GdPr2Ga12 (Immm)

The starting structure is that of PrAl4 (Imm2), with the Pr on one of its sites replaced by Gd, and Al replaced by Ga.

VASP relaxed the atoms and the lattice in PBE+U, with PBE PAW potentials (Ga_d, Pr_3, Gd), a 520 eV cutoff, Gaussian smearing of 0.1 eV, U = 6 eV on Gd f and 6×6×6 k-points along the computed cell's own vectors. The spins are collinear and spin–orbit coupling is left out, so no moment has an orbital part. An atom's moment is the part within a sphere round it, so the atoms' moments needn't add up to the cell's.

Computing times, on virtual CPUs of a shared server
Method | k-points | Work | Runs | Total CPU time
PBE+U (VASP) | 6×6×6 | 1 cell of 15 atoms, relaxed | 7 | 11 h
A total includes any relaxation, mostly from another method's geometry, and further runs for band edges, spin states, other properties or references, whose cells and meshes can differ.

The 4f electrons of Pr are frozen in the core, as in Pr³⁺, so no computed moment includes theirs. By Hund's rules the free ion has 3.2 μB, from spin and orbit together, and a crystal's field can lower that. The PBE+U formation energy is against the pure elements, each relaxed by the same method, and has no fitted corrections. In a test on known compounds, such values lay typically 0.05 eV per atom from measured enthalpies, and over 0.18 in one case of ten. It doesn't show whether the crystal is stable against other compounds.

The crystal is orthorhombic, Immm (No. 71), with a = 4.168 Å, b = 10.683 Å, c = 13.888 Å. These and the sites are of the conventional cell, and the computed one has 15 atoms.

Element | Site | Position | Spin moment in PBE+U, without the 4f electrons of Pr (μB)
Ga | 4g | 0, 0.3826, 0 | 0.01
Ga | 4h | 1/2, 0.2376, 0 | 0.00
Ga | 8l | 0, 0.2603, 0.1671 | 0.00
Ga | 8l | 0, 0.3835, 0.3348 | 0.00
Pr | 4i | 0, 0, 0.3326 | 0.01
Gd | 2a | 0, 0, 0 | 6.97

Net spin moment of the 15-atom cell, without the 4f electrons of Pr: PBE+U gives 7.42 μB
Formation energy: PBE+U gives −0.397 eV/atom
Volume: PBE+U gives 20.61 Å³ per atom

In PBE+U the state given has parallel spins, and no gap or one of under 0.1 eV. Its spins started with sizes of 7 μB on Gd. The crystal was relaxed from a start with parallel spins. No other order was tried, so the true one is left open. The relaxation kept the symmetry of the atoms and their starting spins. Any distortions of under 0.02 Å were then averaged out. The crystal started in the space group Imm2 and ended in Immm.